Computed properties of RuCo3Si8 (Cmmm)

The starting structure is that of CoSi2 (Fm-3m), with 1/4 of the Co replaced by Ru in one ordered arrangement.

We optimised the atoms and lattice with plane-wave PBEsol in VASP, keeping the symmetry. For comparison we relaxed it with the machine-learned potential PET-OMat-S.

Computing times, on virtual CPUs of a shared server
Method | k-points | One run
PBEsol (VASP) | 5×5×8 | 2.1 min on 2 CPUs
MS2 (VASP) | 5×5×8 | 7.5 min on 4 CPUs
PET-OMat-S | n/a | under 1 s on 1 CPU
One run is the wall time to compute the 12-atom cell from scratch, at fixed geometry with those k-points, plus any analysis of its bands, orbitals and charges, which differs between methods.

A machine-learned potential finds that this structure, once disturbed, distorts and gains at least 25 meV per atom. The density of states is a broadened average over interpolated bands, and can be 20% or more from the value at the Fermi level itself. The properties listed below are for a state with no moment on Co.

Orthorhombic, Cmmm (No. 65), with a = 7.577 Å, b = 10.945 Å, c = 3.783 Å
Si 8q (0.259, 0.1301, 1/2), 4i (0, 0.1360, 0), 4i (0, 0.3756, 0)
Co 4e (1/4, 1/4, 0), 2c (0, 1/2, 1/2)
Ru 2d (0, 0, 1/2)

Property | Method and value
Formation energy (eV/atom) | PBEsol gives −0.506, PET-OMat-S gives −0.385
Volume per atom (Å³) | PBEsol gives 13.07, PET-OMat-S gives 13.57
Bulk modulus (GPa) | PET-OMat-S gives 167
Density of states within 0.4 eV of E_F (states/eV per atom) | PBEsol gives 0.40

It has no band gap in PBEsol, and the states at the Fermi level are mainly Co d and Si p.

At 0 K, PET-OMat-S finds it unstable, with imaginary vibration in a supercell of 24 atoms (down to 108i cm⁻¹).